Sc2Pd4ZnGa (P4/mmm)

This crystal was built from Sc2Rh4ZnGa (P4/mmm) by replacing Rh by Pd.

Method
The geometry is from r2SCAN (our DFT code, 500 eV cutoff) under symmetry constraints. Values from PBEsol (our DFT code) and the machine-learned potential MACE-MPA-0 follow a separate relaxation.

Computing times, on virtual CPUs of a shared AMD EPYC server
Method | k-points | One run
r2SCAN (our DFT code) | 9×9×6 | 58 s on 1 CPU
PBEsol (our DFT code) | 9×9×6 | 40 s on 1 CPU
MS0 (VASP) | 9×9×6 | not given
r2SCAN+rVV10 (VASP) | 9×9×6 | not given
HSE06 (our DFT code) | 7×7×5 | 43 s on 6 CPUs
MACE-MPA-0 | n/a | under 1 s on 1 CPU
One run is the wall time to compute the 8-atom cell from scratch, at fixed geometry with those k-points, plus any analysis of its bands, orbitals and charges, which differs between methods.

The density of states is a broadened average over interpolated bands, and can be 20% or more from the value at the Fermi level itself.

Structure
Tetragonal, P4/mmm (No. 123), with a = 4.455 Å, c = 6.379 Å
Sc 1a (0, 0, 0), 1d (1/2, 1/2, 1/2)
Zn 1b (0, 0, 1/2)
Ga 1c (1/2, 1/2, 0)
Pd 4i (0, 1/2, 0.250)

Stability
At 0 K, PBEsol finds an imaginary vibration in a supercell of 144 atoms, which may only come from too few k-points.

Properties
Property | r2SCAN | PBEsol | MACE-MPA-0
Formation energy (eV/atom) | −0.852 | −0.834 | −0.824
Volume per atom (Å³) | 15.83 | 15.50 | 16.27
Bulk modulus (GPa) | n/a | 143 | n/a
Density of states at E_F (states/eV per atom) | 0.51 | 0.54 | n/a
Shear modulus (GPa) | n/a | 32 | n/a
Debye temperature from elasticity (K) | n/a | 257 | n/a
Highest phonon at Γ (cm⁻¹) | n/a | 253 | 225

It has no band gap in r2SCAN. It has none in HSE06 either.